Relaxed structures: Zr2N2S

In Zr2N2S, one N atom in 12 was replaced by C, O or P. All runs used one cell of 30 atoms, in which the atoms and the lattice relaxed.

C substituting for N in Zr2N2S (P-3m1), 1 in 12, relaxed in r2SCAN (VASP):
{"group": "P31m", "cell": {"a": 6.282, "c": 12.902}, "sites": [["C", "1a", 0, 0, 0.6796], ["N", "1a", 0, 0, 0.1828], ["N", "2b", "1/3", "2/3", 0.1828], ["N", "2b", "1/3", "2/3", 0.684], ["N", "3c", 0, 0.3335, 0.3167], ["N", "3c", 0, 0.3339, 0.819], ["S", "3c", 0, 0.6664, 0.0009], ["S", "3c", 0, 0.6681, 0.4984], ["Zr", "1a", 0, 0, 0.3518], ["Zr", "1a", 0, 0, 0.8519], ["Zr", "2b", "1/3", "2/3", 0.3517], ["Zr", "2b", "1/3", "2/3", 0.8524], ["Zr", "3c", 0, 0.3332, 0.1481], ["Zr", "3c", 0, 0.3386, 0.6476]]}

C substituting for N in Zr2N2S (P-3m1), 1 in 12, relaxed in PBEsol (Quantum ESPRESSO):
{"group": "P31m", "cell": {"a": 6.235, "c": 12.753}, "sites": [["C", "1a", 0, 0, 0.6796], ["N", "1a", 0, 0, 0.1823], ["N", "2b", "1/3", "2/3", 0.1824], ["N", "2b", "1/3", "2/3", 0.6835], ["N", "3c", 0, 0.6656, 0.8193], ["N", "3c", 0, 0.6664, 0.3172], ["S", "3c", 0, 0.3312, 0.4985], ["S", "3c", 0, 0.3334, 0.0009], ["Zr", "1a", 0, 0, 0.3522], ["Zr", "1a", 0, 0, 0.8517], ["Zr", "2b", "1/3", "2/3", 0.3523], ["Zr", "2b", "1/3", "2/3", 0.8529], ["Zr", "3c", 0, 0.6614, 0.6473], ["Zr", "3c", 0, 0.6668, 0.1476]]}

O substituting for N in Zr2N2S (P-3m1), 1 in 12, relaxed in r2SCAN (VASP):
{"group": "P31m", "cell": {"a": 6.277, "c": 12.849}, "sites": [["N", "1a", 0, 0, 0.1825], ["N", "2b", "1/3", "2/3", 0.1827], ["N", "2b", "1/3", "2/3", 0.6818], ["N", "3c", 0, 0.3281, 0.8151], ["N", "3c", 0, 0.3334, 0.3184], ["O", "1a", 0, 0, 0.6815], ["S", "3c", 0, 0.6662, 0.9986], ["S", "3c", 0, 0.6688, 0.5032], ["Zr", "1a", 0, 0, 0.3509], ["Zr", "1a", 0, 0, 0.8568], ["Zr", "2b", "1/3", "2/3", 0.3511], ["Zr", "2b", "1/3", "2/3", 0.8505], ["Zr", "3c", 0, 0.3335, 0.1493], ["Zr", "3c", 0, 0.3382, 0.6475]]}

O substituting for N in Zr2N2S (P-3m1), 1 in 12, relaxed in PBEsol (Quantum ESPRESSO):
{"group": "P31m", "cell": {"a": 6.23, "c": 12.703}, "sites": [["N", "1a", 0, 0, 0.182], ["N", "2b", "1/3", "2/3", 0.1822], ["N", "2b", "1/3", "2/3", 0.6812], ["N", "3c", 0, 0.3285, 0.8157], ["N", "3c", 0, 0.3334, 0.3188], ["O", "1a", 0, 0, 0.6812], ["S", "3c", 0, 0.666, 0.9988], ["S", "3c", 0, 0.6687, 0.5028], ["Zr", "1a", 0, 0, 0.3513], ["Zr", "1a", 0, 0, 0.8569], ["Zr", "2b", "1/3", "2/3", 0.3516], ["Zr", "2b", "1/3", "2/3", 0.8509], ["Zr", "3c", 0, 0.3335, 0.1488], ["Zr", "3c", 0, 0.338, 0.6472]]}

P substituting for N in Zr2N2S (P-3m1), 1 in 12, relaxed in r2SCAN (VASP):
{"group": "P31m", "cell": {"a": 6.366, "c": 12.97}, "sites": [["N", "1a", 0, 0, 0.8175], ["N", "2b", "1/3", "2/3", 0.3134], ["N", "2b", "1/3", "2/3", 0.8173], ["N", "3c", 0, 0.6605, 0.1792], ["N", "3c", 0, 0.6683, 0.685], ["P", "1a", 0, 0, 0.3287], ["S", "3c", 0, 0.333, 0.997], ["S", "3c", 0, 0.3375, 0.5063], ["Zr", "1a", 0, 0, 0.1365], ["Zr", "1a", 0, 0, 0.6513], ["Zr", "2b", "1/3", "2/3", 0.1436], ["Zr", "2b", "1/3", "2/3", 0.6511], ["Zr", "3c", 0, 0.6236, 0.3538], ["Zr", "3c", 0, 0.6672, 0.8504]]}

P substituting for N in Zr2N2S (P-3m1), 1 in 12, relaxed in PBEsol (Quantum ESPRESSO):
{"group": "P31m", "cell": {"a": 6.316, "c": 12.816}, "sites": [["N", "1a", 0, 0, 0.1818], ["N", "2b", "1/3", "2/3", 0.1821], ["N", "2b", "1/3", "2/3", 0.6871], ["N", "3c", 0, 0.332, 0.3157], ["N", "3c", 0, 0.3381, 0.8212], ["P", "1a", 0, 0, 0.6692], ["S", "3c", 0, 0.6646, 0.4939], ["S", "3c", 0, 0.6665, 0.003], ["Zr", "1a", 0, 0, 0.3492], ["Zr", "1a", 0, 0, 0.8633], ["Zr", "2b", "1/3", "2/3", 0.3492], ["Zr", "2b", "1/3", "2/3", 0.857], ["Zr", "3c", 0, 0.3328, 0.149], ["Zr", "3c", 0, 0.3771, 0.6459]]}
